Relaxed structures: GeSiO4

A uniaxial stress strained GeSiO4 along [001]. Positive strain is tensile. Indices refer to the conventional cell of the ordered crystal (Cmmm). On the tetragonal axes of the simpler crystal in which Si and Ge aren't told apart, [001] is of the type <001>. The atoms and the rest of the lattice relaxed, so that the only stress is the imposed one.

GeSiO4 (Cmmm), -2.4% uniaxial strain along [001], relaxed in PBEsol (VASP):
{"group": "Cmmm", "cell": {"a": 6.117, "b": 6.172, "c": 2.718}, "sites": [["Ge", "2a", 0, 0, 0], ["O", "4h", 0.2029, 0, 0.5], ["O", "4i", 0, 0.3146, 0], ["Si", "2c", 0, 0.5, 0.5]]}
